TaNbPd6 (P-6m2)

TaNbPd6 was derived from NbPd3 (P63/mmc) by replacing 50% of the Nb by Ta in an ordered pattern.

Method
We optimised the atoms and lattice with plane-wave r2SCAN in our DFT code, keeping the symmetry. For comparison we relaxed it with the hybrid HSE06 (our DFT code), the machine-learned potential PET-OMat-S and LAK (VASP).

Computing times, on virtual CPUs of a shared AMD EPYC server
Method | k-points | One run
r2SCAN (our DFT code) | 8×8×8 | 74 s on 1 CPU
LAK (VASP) | 8×8×8 | not given
HSE06 (our DFT code) | 7×7×7 | 54 s on 8 CPUs
PET-OMat-S | n/a | under 1 s on 1 CPU
One run is the wall time to compute the 8-atom cell from scratch, at fixed geometry with those k-points, plus any analysis of its bands, orbitals and charges, which differs between methods.

HSE06 tends to make a metal's bands too wide and its moments too large, so a GGA is often nearer to measurement. The density of states is a broadened average over interpolated bands, and can be 20% or more from the value at the Fermi level itself.

Structure
The crystal is hexagonal (P-6m2). Its primitive cell in POSCAR format:
TaNbPd6
1.0
5.5067 0 0
-2.7533 4.7689 0
0 0 4.6479
Ta Nb Pd
1 1 6
Direct
0.3333 0.6667 0.25
0.6667 0.3333 0.75
0.832 0.6639 0.25
0.1681 0.3363 0.75
0.1681 0.8319 0.75
0.832 0.168 0.25
0.3361 0.168 0.25
0.6637 0.8319 0.75

Stability
At 0 K, PBEsol in our DFT code finds no imaginary vibration at the zone centre.

Properties
Formation energy (eV/atom): r2SCAN gives −0.435, HSE06 gives −0.550, PET-OMat-S gives −0.428, LAK gives −0.302
Volume per atom (Å³): r2SCAN gives 15.26, HSE06 gives 15.15, PET-OMat-S gives 15.58, LAK gives 16.23
Bulk modulus (GPa): r2SCAN gives 220, HSE06 gives 221, PET-OMat-S gives 202
Density of states within 0.4 eV of E_F (states/eV per atom): r2SCAN gives 0.48, HSE06 gives 0.36, LAK gives 0.51
Shear modulus (GPa): r2SCAN gives 89, HSE06 gives 93, PET-OMat-S gives 82
Debye temperature from elasticity (K): r2SCAN gives 360, HSE06 gives 367, PET-OMat-S gives 347

It has no band gap in r2SCAN. It has none in HSE06 either.